Relaxed structures: SrWO4

Films of SrWO4 with (101) faces were cut to different thicknesses. Each has the bulk's composition, and bare surfaces. The in-plane lattice was held at the bulk's, and all atoms relaxed.

SrWO4 (I41/a), relaxed in HSE06:
{"group": "I4_1/a", "origin": 2, "cell": {"a": 5.447, "c": 11.995}, "sites": [["O", "16f", 0.1378, 0.4848, 0.2067], ["Sr", "4b", 0, 0.25, 0.625], ["W", "4a", 0, 0.25, 0.125]]}

The (101) surface of SrWO4 (I41/a), 4.9 Å film, relaxed in HSE06:
12
Lattice="7.1276 0.0112 0 -2.0895 5.0306 0 0 0 16.6876" pbc="T T F"
O 4.723 2.823 6.139
O 0.527 2.962 6.186
Sr 2.62 3.925 6.884
W -0.934 2.487 7.061
O 6.287 0.749 7.477
O 3.309 0.566 8.093
O -1.002 3.341 8.595
O 3.148 3.17 9.21
W 3.242 1.421 9.626
Sr 4.726 5.025 9.803
O 1.781 0.945 10.501
O 4.713 1.096 10.549

The (101) surface of SrWO4 (I41/a), 4.9 Å film, relaxed in PBEsol:
12
Lattice="7.0445 -0.0005 0 -2.0734 4.9918 0 0 0 16.6876" pbc="T T F"
O 4.609 2.755 6.141
O 0.497 2.943 6.148
Sr 2.561 3.872 6.905
W -0.945 2.445 7.056
O 6.233 0.686 7.467
O 3.264 0.568 8.085
O -0.989 3.304 8.603
O 3.086 3.184 9.22
W 3.22 1.427 9.631
Sr 4.685 4.99 9.782
O 1.777 0.929 10.54
O 4.71 1.116 10.547

The (101) surface of SrWO4 (I41/a), 4.9 Å film, relaxed in r2SCAN:
12
Lattice="7.0955 0.0065 0 -2.0834 5.016 0 0 0 16.6876" pbc="T T F"
O 4.677 2.775 6.156
O 0.51 2.95 6.164
Sr 2.595 3.913 6.875
W -0.932 2.459 7.072
O 6.286 0.71 7.481
O 3.278 0.578 8.071
O -0.983 3.316 8.616
O 3.105 3.19 9.207
W 3.227 1.434 9.616
Sr 4.712 5.003 9.813
O 1.785 0.943 10.524
O 4.714 1.125 10.532

The (101) surface of SrWO4 (I41/a), 9.8 Å film, relaxed in HSE06:
24
Lattice="7.1276 0.0112 0 -2.0895 5.0306 0 0 0 21.6043" pbc="T T F"
O 5.243 3.333 6.45
O 0.892 2.713 6.816
Sr 2.883 4.104 6.761
O 2.97 0.526 7.379
W -0.695 2.672 7.581
O 6.004 0.973 7.897
O 3.538 2.905 8.766
W 2.937 1.238 8.98
O -0.674 3.552 9.141
O 1.318 1.356 9.717
O 3.991 0.246 10.016
Sr 4.449 4.794 10.234
Sr 0.798 3.284 11.371
O 3.345 2.801 11.588
O 6.019 1.691 11.888
O -1.207 4.515 12.463
W 4.399 1.81 12.624
O 3.799 0.143 12.838
O 1.332 2.074 13.707
W 0.904 0.364 14.023
O 4.366 2.522 14.226
O 6.444 0.334 14.788
Sr 2.364 3.974 14.843
O 0.004 4.745 15.154

The (101) surface of SrWO4 (I41/a), 9.8 Å film, relaxed in PBEsol:
24
Lattice="7.0445 -0.0005 0 -2.0734 4.9918 0 0 0 21.6043" pbc="T T F"
O 5.222 3.317 6.466
Sr 2.878 4.062 6.78
O 0.939 2.644 6.877
O 2.942 0.473 7.371
W -0.662 2.656 7.637
O 5.914 0.946 7.959
O 3.55 2.871 8.757
W 2.907 1.208 8.978
O -0.637 3.574 9.189
O 1.274 1.371 9.706
O 3.95 0.219 10.045
Sr 4.388 4.745 10.244
Sr 0.785 3.256 11.36
O 3.296 2.791 11.559
O 5.972 1.638 11.899
O -1.235 4.428 12.416
W 4.339 1.802 12.627
O 3.696 0.139 12.847
O 1.332 2.064 13.646
W 0.864 0.354 13.968
O 4.304 2.536 14.233
O 6.307 0.366 14.728
Sr 2.295 3.94 14.824
O -0.05 4.684 15.138

The (101) surface of SrWO4 (I41/a), 9.8 Å film, relaxed in r2SCAN:
24
Lattice="7.0955 0.0065 0 -2.0834 5.016 0 0 0 21.6043" pbc="T T F"
O 5.265 3.328 6.456
Sr 2.898 4.084 6.753
O 0.937 2.661 6.866
O 2.96 0.489 7.361
W -0.665 2.661 7.618
O 5.969 0.958 7.936
O 3.56 2.88 8.754
W 2.925 1.217 8.967
O -0.647 3.568 9.172
O 1.299 1.368 9.704
O 3.972 0.227 10.023
Sr 4.423 4.772 10.241
Sr 0.795 3.276 11.364
O 3.33 2.806 11.581
O 6.002 1.665 11.9
O -1.23 4.474 12.433
W 4.377 1.815 12.638
O 3.742 0.153 12.851
O 1.333 2.074 13.668
W 0.871 0.365 13.986
O 4.341 2.544 14.243
O 6.365 0.372 14.739
Sr 2.32 3.965 14.851
O -0.047 4.721 15.148

The (101) surface of SrWO4 (I41/a), 14.8 Å film, relaxed in HSE06:
36
Lattice="7.1276 0.0112 0 -2.0895 5.0306 0 0 0 26.5211" pbc="T T F"
O 5.234 3.339 6.423
Sr 2.875 4.095 6.735
O 0.883 2.711 6.777
O 2.968 0.518 7.373
W -0.701 2.673 7.549
O 5.994 0.973 7.865
O 3.544 2.896 8.742
W 2.939 1.233 8.973
O -0.67 3.552 9.108
O 1.317 1.37 9.694
O 3.983 0.228 10.015
Sr 4.439 4.801 10.172
Sr 0.832 3.3 11.375
O 3.37 2.756 11.559
O 6.012 1.688 11.888
O -1.287 4.545 12.304
W 4.408 1.818 12.65
O 3.795 0.173 12.925
O 1.443 2.002 13.596
W 0.83 0.358 13.871
O 4.435 2.661 14.217
O 6.354 0.499 14.633
O -0.222 4.45 14.962
Sr 2.316 3.906 15.146
Sr 5.837 2.417 16.349
O 1.255 1.947 16.506
O 3.921 0.805 16.827
O 3.818 3.655 17.413
W 2.298 0.943 17.548
O -0.396 4.31 17.779
O 6.371 1.213 18.656
W 3.849 4.533 18.972
O 2.27 1.658 19.148
O 2.266 4.495 19.744
Sr 0.274 3.111 19.786
O 5.042 3.878 20.098

The (101) surface of SrWO4 (I41/a), 14.8 Å film, relaxed in PBEsol:
36
Lattice="7.0445 -0.0005 0 -2.0734 4.9918 0 0 0 26.5211" pbc="T T F"
O 5.221 3.329 6.463
Sr 2.874 4.056 6.774
O 0.935 2.643 6.859
O 2.943 0.465 7.39
W -0.662 2.66 7.628
O 5.908 0.949 7.945
O 3.558 2.865 8.747
W 2.915 1.205 8.993
O -0.627 3.571 9.183
O 1.279 1.383 9.703
O 3.95 0.206 10.065
Sr 4.384 4.749 10.203
Sr 0.822 3.27 11.387
O 3.325 2.732 11.532
O 5.971 1.642 11.903
O -1.278 4.475 12.302
W 4.352 1.795 12.654
O 3.719 0.149 12.944
O 1.454 2 13.577
W 0.821 0.353 13.867
O 4.378 2.665 14.219
O 6.246 0.506 14.618
O -0.226 4.409 14.989
Sr 2.278 3.871 15.134
Sr 5.76 2.391 16.318
O 1.223 1.943 16.456
O 3.895 0.766 16.818
O 3.727 3.569 17.338
W 2.258 0.944 17.528
O -0.458 4.276 17.774
O 6.31 1.199 18.576
W 3.762 4.481 18.893
O 2.23 1.684 19.131
Sr 0.226 3.085 19.748
O 2.165 4.498 19.662
O 4.923 3.811 20.058

The (101) surface of SrWO4 (I41/a), 14.8 Å film, relaxed in r2SCAN:
36
Lattice="7.0955 0.0065 0 -2.0834 5.016 0 0 0 26.5211" pbc="T T F"
O 5.262 3.34 6.441
Sr 2.891 4.078 6.732
O 0.929 2.659 6.836
O 2.958 0.479 7.366
W -0.668 2.664 7.598
O 5.958 0.961 7.91
O 3.563 2.873 8.731
W 2.927 1.214 8.968
O -0.641 3.565 9.154
O 1.297 1.379 9.687
O 3.966 0.216 10.032
Sr 4.413 4.775 10.187
Sr 0.826 3.287 11.378
O 3.352 2.75 11.541
O 5.996 1.665 11.894
O -1.284 4.513 12.304
W 4.383 1.81 12.65
O 3.758 0.163 12.934
O 1.455 2.002 13.587
W 0.83 0.355 13.871
O 4.413 2.668 14.217
O 6.312 0.507 14.627
O -0.222 4.431 14.98
Sr 2.303 3.894 15.143
Sr 5.812 2.412 16.334
O 1.247 1.949 16.489
O 3.915 0.787 16.834
O 3.771 3.616 17.367
W 2.285 0.951 17.553
O -0.434 4.308 17.79
O 6.35 1.211 18.611
W 3.798 4.517 18.923
O 2.255 1.686 19.155
O 2.2 4.522 19.685
Sr 0.239 3.103 19.789
O 4.963 3.847 20.08
